Tetragonal SbGa3P4 from first principles

SbGa3P4 was derived from InGa3P4 (I-42m; itself made from GaP by substitution) by replacing In by Sb.

We optimised the atoms and lattice with plane-wave PBEsol in VASP, keeping the symmetry. For comparison we relaxed it with the machine-learned potential PET-OMat-S.

Computing times, on virtual CPUs of a shared server
Method | k-points | Work | Runs | Total CPU time
PBEsol (VASP) | 9×9×9 | 3 cells of 8 atoms, relaxed, some with phonons, elastic constants and thermal conductivity | 352 | 110 h
PET-OMat-S | n/a | 3 cells of 8 atoms, relaxed, some with phonons, elastic constants and thermal conductivity | 314 | 3.7 min
This crystal was computed as one of a series. A total includes any relaxation, mostly from another method's geometry, and further runs for band edges, spin states, other properties or references, whose cells and meshes can differ. Some of those runs can use other programs or methods.

A machine-learned potential finds that this structure, once disturbed, distorts and gains at least 31 meV per atom. The formation energy's elemental references include orthorhombic P. The density of states is a broadened average over interpolated bands, and can be 20% or more from the value at the Fermi level itself.

{"space_group": "I-42m (No. 121)", "abc_angstrom": [5.632, 5.632, 11.198], "angles": [90, 90, 90], "sites": [["P", "8i", 0.2769, 0.2769, 0.1353], ["Ga", "4d", 0, 0.5, 0.25], ["Ga", "2b", 0, 0, 0.5], ["Sb", "2a", 0, 0, 0]]}

Property | Method and value
Formation energy (eV/atom) | PBEsol gives −0.076, PET-OMat-S gives −0.106
Volume per atom (Å³) | PBEsol gives 22.20, PET-OMat-S gives 23.38
Density of states at E_F (states/eV per atom) | PBEsol gives 0.30
Highest phonon at Γ (cm⁻¹) | PBEsol gives 356, PET-OMat-S gives 349

It has no band gap in PBEsol.

At 0 K, PBEsol finds it unstable against strain.